Crystal record: Ta3W4Ag (Pm)

The starting structure is that of W (Im-3m), with 3/8 of the W replaced by Ta and 1/8 of the W replaced by Ag in one ordered arrangement.

Method
PBE: plane-wave DFT (VASP), gave the structure
SevenNet-0: machine-learned potential, relaxed for itself

Computing times, on virtual CPUs of a shared server
Method | k-points | One run
PBE (VASP) | 15×9×4 | 2.2 min on 4 CPUs
r2SCAN (VASP) | 15×9×4 | 2.9 min on 6 CPUs
SevenNet-0 | n/a | under 1 s on 1 CPU
One run is the wall time to compute the 8-atom cell from scratch, at fixed geometry with those k-points, plus any analysis of its bands, orbitals and charges, which differs between methods.

The density of states is a broadened average over interpolated bands, and can be 20% or more from the value at the Fermi level itself. The k-mesh alone can make changes of about 3% in the density of states, so its trend here is hardly resolved.

Properties
Property | Method and value
Formation energy (eV/atom) | PBE gives 0.154, SevenNet-0 gives −0.014
Volume per atom (Å³) | PBE gives 17.01, SevenNet-0 gives 16.95
Bulk modulus (GPa) | SevenNet-0 gives 243
Density of states at E_F (states/eV per atom) | PBE gives 0.72

It has no band gap in PBE, and the states at the Fermi level are mainly W d and Ta d.

Stability
At 0 K, SevenNet-0 finds no imaginary vibration in a supercell of 64 atoms. In PBE it is unstable against its elements.

Structure
The crystal is monoclinic, Pm (No. 6), with a = 2.761 Å, b = 4.655 Å, c = 10.628 Å, β = 95.0°. Its sites are Ag 1b (0.889, 1/2, 0.6246); Ta 1a (0.740, 0, 0.2501), 1b (0.134, 1/2, 0.3740), 1b (0.623, 1/2, 0.8752); W 1a (0.011, 0, 0.9988), 1b (0.367, 1/2, 0.1224), 1a (0.492, 0, 0.4980), 1a (0.244, 0, 0.7569).